Relaxed structures: PtNiAlAs

In PtNiAlAs, every Ni atom was replaced by Cu or Ir. Each began in the structure of PtNiAlAs, and the atoms and the lattice relaxed within its symmetry.

PtIrAlAs (Pmn21), held on the lattice of PtNiAlAs, relaxed in PBE (VASP):
{"group": "Pmn2_1", "cell": {"a": 3.703, "b": 5.554, "c": 5.914}, "sites": [["Al", "2a", 0, 0.9302, 0.408], ["As", "2a", 0, 0.4244, 0.0839], ["Ir", "2a", 0, 0.2664, 0.6948], ["Pt", "2a", 0, 0.7718, 0.8134]]}
